Magnetic moments of KVOF3 (C2/m)

The starting structure is Materials Project mp-1192089.

VASP relaxed the atoms and the lattice in PBE+U, with PBE PAW potentials (O, F, K_sv, V_pv), a 520 eV cutoff, Gaussian smearing of 0.05 eV, U = 3.25 eV on V d and 4×4×3 k-points along the computed cell's own vectors. r2SCAN was run once at that geometry, with no U, from the same starting spins. The spins are collinear and spin–orbit coupling is left out, so no moment has an orbital part. An atom's moment is the part within a sphere round it, so the atoms' moments needn't add up to the cell's. In a test, such moments on V to Ni lay typically 0.2 to 0.4 μB from measured ordered moments. In a test, a search of spin orders like the one below ended with antiparallel spins for three in four known antiferromagnets, and with parallel ones for seven in eight ferromagnets.

Computing times, on virtual CPUs of a shared server
Method | k-points | Work | Runs | Total CPU time
PBE+U (VASP) | 4×4×3 | 1 cell of 24 atoms, relaxed | 6 | 6.8 h
r2SCAN (VASP) | 4×4×3 | 1 cell of 24 atoms, fixed geometry | 1 | 3.5 h
A total includes any relaxation, mostly from another method's geometry, and further runs for band edges, spin states, other properties or references, whose cells and meshes can differ.

The PBE+U formation energy is against the pure elements, each relaxed by the same method but with no U on V. It includes the fitted corrections of Wang et al. (2021) that the Materials Project uses: −0.687 eV for each O, −0.462 eV for each F and −1.700 eV for each V. In a test on known compounds, such values lay typically 0.05 eV per atom from measured enthalpies, and over 0.18 in one case of ten. It doesn't show whether the crystal is stable against other compounds.

The crystal is monoclinic (C2/m). Its 24-atom cell in extended XYZ format, in Å:
24
Lattice="6.9664 -3.8563 -0.0036 6.9664 3.8563 -0.0036 -1.8894 0 7.114" pbc="T T T"
O 6.804 -1.667 1.987
O 6.804 1.667 1.987
O 5.239 1.667 5.119
O 5.239 -1.667 5.119
F 1.287 0 2.666
F 10.757 0 4.441
F 9.027 0 1.941
F 3.017 0 5.166
F 8.499 -1.671 4.234
F 8.499 1.671 4.234
F 3.544 1.671 2.872
F 3.544 -1.671 2.872
F 9.134 -2.295 0.535
F 9.134 2.295 0.535
F 2.91 2.295 6.572
F 2.91 -2.295 6.572
K 0.076 0 5.467
K 11.968 0 1.64
K 4.729 0 1.08
K 7.314 0 6.026
V 8.408 1.904 2.249
V 3.636 -1.904 4.858
V 8.408 -1.904 2.249
V 3.636 1.904 4.858

Spin moments in μB, in the same order of atoms:
PBE+U: 0.12 −0.12 0.12 −0.12 0.00 0.00 0.00 0.00 0.00 0.00 0.00 0.00 −0.01 0.01 −0.01 0.01 0.00 0.00 0.00 0.00 1.08 1.08 −1.08 −1.08
r2SCAN: 0.15 −0.15 0.15 −0.15 0.00 0.00 0.00 0.00 −0.01 0.01 −0.01 0.01 −0.02 0.02 −0.02 0.02 0.00 0.00 0.00 0.00 1.07 1.07 −1.07 −1.07

Net spin moment of the 24-atom cell: PBE+U gives 0.00 μB, r2SCAN gives 0.00 μB
Formation energy: PBE+U gives −2.995 eV/atom
Volume: PBE+U gives 15.92 Å³ per atom

In PBE+U the state given has antiparallel spins that cancel, and a gap at the computed k-points. Its spins started with sizes of 3 μB on V. The crystal was first relaxed from a start with parallel spins, and two other patterns of signs were then tried at that geometry. The lower lay 1 meV per atom of V below the first state, so it was relaxed in its turn and is the one given. The first had parallel spins, with a net moment of 4.00 μB for this cell. So small a difference leaves the true order open. The relaxation kept the symmetry of the atoms and their starting spins. Any distortions of under 0.02 Å were then averaged out.